Relaxed structures: SrF2

In SrF2, every Sr atom was replaced by Ca or Ba. Each began in the structure of SrF2, and the atoms and the lattice relaxed within its symmetry.

SrF2 (Fm-3m), relaxed in PBE+D3 (VASP):
{"group": "Fm-3m", "cell": {"a": 5.833}, "sites": [["F", "8c", 0.25, 0.25, 0.25], ["Sr", "4a", 0, 0, 0]]}

BaF2 (Fm-3m), relaxed in PBE+D3 (VASP):
{"group": "Fm-3m", "cell": {"a": 6.206}, "sites": [["Ba", "4a", 0, 0, 0], ["F", "8c", 0.25, 0.25, 0.25]]}

BaF2 (Fm-3m), relaxed in r2SCAN (GPAW):
{"group": "Fm-3m", "cell": {"a": 6.213}, "sites": [["Ba", "4a", 0, 0, 0], ["F", "8c", 0.25, 0.25, 0.25]]}

BaF2 (Fm-3m), held on the lattice of SrF2, relaxed in PBEsol (Quantum ESPRESSO):
{"group": "Fm-3m", "cell": {"a": 5.757}, "sites": [["Ba", "4a", 0, 0, 0], ["F", "8c", 0.25, 0.25, 0.25]]}

BaF2 (Fm-3m), held on the lattice of SrF2, relaxed in r2SCAN (GPAW):
{"group": "Fm-3m", "cell": {"a": 5.792}, "sites": [["Ba", "4a", 0, 0, 0], ["F", "8c", 0.25, 0.25, 0.25]]}

BaF2 (Fm-3m), held on the lattice of SrF2, relaxed in PBE+D3 (CP2K):
{"group": "Fm-3m", "cell": {"a": 5.863}, "sites": [["Ba", "4a", 0, 0, 0], ["F", "8c", 0.25, 0.25, 0.25]]}
